Relaxed structures: MgRh2Al

Films of MgRh2Al with (110) faces were cut to different thicknesses. Each has the bulk's composition, and bare surfaces. The in-plane lattice was held at the bulk's, and all atoms relaxed.

The (110) surface of MgRh2Al (P4/mmm), 4.2 Å film, relaxed in r2SCAN:
8
Lattice="6.1313 0 0 0 4.259 0 0 0 15.1239" pbc="T T F"
Mg 0 2.13 6.359
Al 3.066 2.13 6.506
Rh 1.642 0 6.591
Rh 4.49 0 6.591
Rh 1.642 2.13 8.533
Rh 4.49 2.13 8.533
Al 3.066 0 8.618
Mg 0 0 8.764

The (110) surface of MgRh2Al (P4/mmm), 4.2 Å film, relaxed in PBEsol:
8
Lattice="6.1268 0 0 0 4.2478 0 0 0 15.1239" pbc="T T F"
Mg 0 2.124 6.324
Al 3.063 2.124 6.474
Rh 1.643 0 6.617
Rh 4.483 0 6.617
Rh 1.643 2.124 8.507
Rh 4.483 2.124 8.507
Al 3.063 0 8.65
Mg 0 0 8.8

The (110) surface of MgRh2Al (P4/mmm), 4.2 Å film, relaxed in r2SCAN+SOC:
8
Lattice="6.1319 0 0 0 4.2594 0 0 0 15.1239" pbc="T T F"
Mg 0 2.13 6.356
Al 3.066 2.13 6.502
Rh 1.642 0 6.592
Rh 4.49 0 6.592
Rh 1.642 2.13 8.532
Rh 4.49 2.13 8.532
Al 3.066 0 8.621
Mg 0 0 8.768

The (110) surface of MgRh2Al (P4/mmm), 6.4 Å film, relaxed in r2SCAN:
12
Lattice="6.1313 0 0 0 4.259 0 0 0 17.2478" pbc="T T F"
Mg 0 2.13 6.335
Rh 1.651 0 6.579
Rh 4.48 0 6.579
Al 3.066 2.13 6.567
Mg 0 0 8.624
Al 3.066 0 8.624
Rh 1.585 2.13 8.624
Rh 4.546 2.13 8.624
Rh 1.651 0 10.669
Rh 4.48 0 10.669
Al 3.066 2.13 10.681
Mg 0 2.13 10.913

The (110) surface of MgRh2Al (P4/mmm), 6.4 Å film, relaxed in PBEsol:
12
Lattice="6.1268 0 0 0 4.2478 0 0 0 17.2478" pbc="T T F"
Mg 0 2.124 6.324
Rh 1.652 0 6.589
Rh 4.474 0 6.589
Al 3.063 2.124 6.559
Mg 0 0 8.624
Al 3.063 0 8.624
Rh 1.585 2.124 8.624
Rh 4.542 2.124 8.624
Rh 1.652 0 10.659
Rh 4.474 0 10.659
Al 3.063 2.124 10.688
Mg 0 2.124 10.924

The (110) surface of MgRh2Al (P4/mmm), 6.4 Å film, relaxed in r2SCAN+SOC:
12
Lattice="6.1319 0 0 0 4.2594 0 0 0 17.2478" pbc="T T F"
Mg 0 2.13 6.335
Rh 1.651 0 6.577
Rh 4.481 0 6.577
Al 3.066 2.13 6.568
Mg 0 0 8.624
Al 3.066 0 8.624
Rh 1.585 2.13 8.624
Rh 4.547 2.13 8.624
Rh 1.651 0 10.671
Rh 4.481 0 10.671
Al 3.066 2.13 10.68
Mg 0 2.13 10.913

The (110) surface of MgRh2Al (P4/mmm), 8.5 Å film, relaxed in r2SCAN:
16
Lattice="6.1313 0 0 0 4.259 0 0 0 19.3718" pbc="T T F"
Mg 0 2.13 6.331
Rh 1.662 0 6.574
Rh 4.47 0 6.574
Al 3.066 2.13 6.566
Mg 0 0 8.598
Rh 1.599 2.13 8.626
Rh 4.533 2.13 8.626
Al 3.066 0 8.663
Rh 1.599 0 10.746
Rh 4.533 0 10.746
Al 3.066 2.13 10.709
Mg 0 2.13 10.773
Al 3.066 0 12.806
Rh 1.662 2.13 12.798
Rh 4.47 2.13 12.798
Mg 0 0 13.041

The (110) surface of MgRh2Al (P4/mmm), 8.5 Å film, relaxed in PBEsol:
16
Lattice="6.1268 0 0 0 4.2478 0 0 0 19.3718" pbc="T T F"
Mg 0 2.124 6.318
Rh 1.665 0 6.592
Rh 4.462 0 6.592
Al 3.063 2.124 6.551
Mg 0 0 8.609
Rh 1.6 2.124 8.621
Rh 4.527 2.124 8.621
Al 3.063 0 8.675
Al 3.063 2.124 10.697
Rh 1.6 0 10.751
Rh 4.527 0 10.751
Mg 0 2.124 10.763
Al 3.063 0 12.821
Rh 1.665 2.124 12.78
Rh 4.462 2.124 12.78
Mg 0 0 13.054

The (110) surface of MgRh2Al (P4/mmm), 8.5 Å film, relaxed in r2SCAN+SOC:
16
Lattice="6.1319 0 0 0 4.2594 0 0 0 19.3718" pbc="T T F"
Mg 0 2.13 6.33
Rh 1.662 0 6.574
Rh 4.47 0 6.574
Al 3.066 2.13 6.564
Mg 0 0 8.599
Rh 1.599 2.13 8.625
Rh 4.533 2.13 8.625
Al 3.066 0 8.663
Rh 1.599 0 10.747
Rh 4.533 0 10.747
Al 3.066 2.13 10.708
Mg 0 2.13 10.773
Al 3.066 0 12.808
Rh 1.662 2.13 12.798
Rh 4.47 2.13 12.798
Mg 0 0 13.042

The (110) surface of MgRh2Al (P4/mmm), 10.6 Å film, relaxed in r2SCAN:
20
Lattice="6.1313 0 0 0 4.259 0 0 0 21.4957" pbc="T T F"
Mg 0 2.13 6.348
Rh 1.66 0 6.57
Rh 4.471 0 6.57
Al 3.066 2.13 6.562
Mg 0 0 8.6
Al 3.066 0 8.649
Rh 1.608 2.13 8.629
Rh 4.524 2.13 8.629
Rh 1.619 0 10.748
Rh 4.512 0 10.748
Mg 0 2.13 10.748
Al 3.066 2.13 10.748
Al 3.066 0 12.847
Mg 0 0 12.896
Rh 1.608 2.13 12.867
Rh 4.524 2.13 12.867
Rh 1.66 0 14.926
Rh 4.471 0 14.926
Al 3.066 2.13 14.933
Mg 0 2.13 15.147

The (110) surface of MgRh2Al (P4/mmm), 10.6 Å film, relaxed in PBEsol:
20
Lattice="6.1268 0 0 0 4.2478 0 0 0 21.4957" pbc="T T F"
Mg 0 2.124 6.341
Rh 1.663 0 6.588
Rh 4.464 0 6.588
Al 3.063 2.124 6.556
Mg 0 0 8.609
Rh 1.609 2.124 8.63
Rh 4.518 2.124 8.63
Al 3.063 0 8.66
Rh 1.62 0 10.748
Rh 4.507 0 10.748
Mg 0 2.124 10.748
Al 3.063 2.124 10.748
Al 3.063 0 12.835
Mg 0 0 12.886
Rh 1.609 2.124 12.866
Rh 4.518 2.124 12.866
Rh 1.663 0 14.908
Rh 4.464 0 14.908
Al 3.063 2.124 14.94
Mg 0 2.124 15.154

The (110) surface of MgRh2Al (P4/mmm), 10.6 Å film, relaxed in r2SCAN+SOC:
20
Lattice="6.1319 0 0 0 4.2594 0 0 0 21.4957" pbc="T T F"
Mg 0 2.13 6.348
Rh 1.661 0 6.569
Rh 4.471 0 6.569
Al 3.066 2.13 6.562
Mg 0 0 8.6
Al 3.066 0 8.649
Rh 1.608 2.13 8.628
Rh 4.524 2.13 8.628
Rh 1.619 0 10.748
Rh 4.513 0 10.748
Mg 0 2.13 10.748
Al 3.066 2.13 10.748
Al 3.066 0 12.847
Mg 0 0 12.896
Rh 1.608 2.13 12.868
Rh 4.524 2.13 12.868
Rh 1.661 0 14.927
Rh 4.471 0 14.927
Al 3.066 2.13 14.934
Mg 0 2.13 15.148
